Computed properties of Ni3Ag3Sn2 (P-4m2)

Ni3Ag3Sn2 was modelled from Ni3Cu3Sn2 (Pm; itself made from Cu3Sn by substitution) by replacing Cu by Ag.

VASP relaxed the cell in PBE, with PBE PAW potentials (Ni, Ag, Sn_d), a 500 eV cutoff, Gaussian smearing of 0.1 eV. A copy was also relaxed with the machine-learned potential PET-OMat-S, r2SCAN (our DFT code) and LDA (our DFT code).

Computing times, on virtual CPUs of a shared Intel Xeon (Granite Rapids) server
Method | k-points | One run
PBE (VASP) | 8×8×7 | not given
LDA (our DFT code) | 8×8×7 | 94 s on 2 CPUs
r2SCAN (our DFT code) | 8×8×7 | 77 s on 4 CPUs
PET-OMat-S | n/a | under 1 s on 1 CPU
One run is the wall time to compute the 8-atom cell from scratch, at fixed geometry with those k-points, plus any analysis of its bands, orbitals and charges, which differs between methods.

The cell's proportions changed by 32% as it relaxed. The density of states is a broadened average over interpolated bands, and can be 20% or more from the value at the Fermi level itself. The properties listed below are for a state with no moment on Ni.

data_Ni3Ag3Sn2
_symmetry_space_group_name_H-M 'P-4m2'
_symmetry_Int_Tables_number 115
_cell_length_a 4.316
_cell_length_b 4.316
_cell_length_c 6.857
_cell_angle_alpha 90
_cell_angle_beta 90
_cell_angle_gamma 90
loop_
_atom_site_label
_atom_site_fract_x
_atom_site_fract_y
_atom_site_fract_z
Ni1 0.5 0.5 0
Ni2 0 0 0.5
Ni3 0.5 0.5 0.5
Ag1 0.5 0 0.2603
Ag2 0 0 0
Sn1 0 0.5 0.2726

At 0 K, PET-OMat-S finds no imaginary vibration in a supercell of 64 atoms.

Formation energy (eV/atom): PBE gives 0.006, PET-OMat-S gives 0.000, r2SCAN gives 0.064, LDA gives −0.028
Volume per atom (Å³): PBE gives 15.97, PET-OMat-S gives 15.85, r2SCAN gives 15.44, LDA gives 14.62
Bulk modulus (GPa): PET-OMat-S gives 114
Density of states at E_F (states/eV per atom): PBE gives 0.57, r2SCAN gives 0.49, LDA gives 0.50

It has no band gap in PBE, and the states at the Fermi level are mainly Ni d.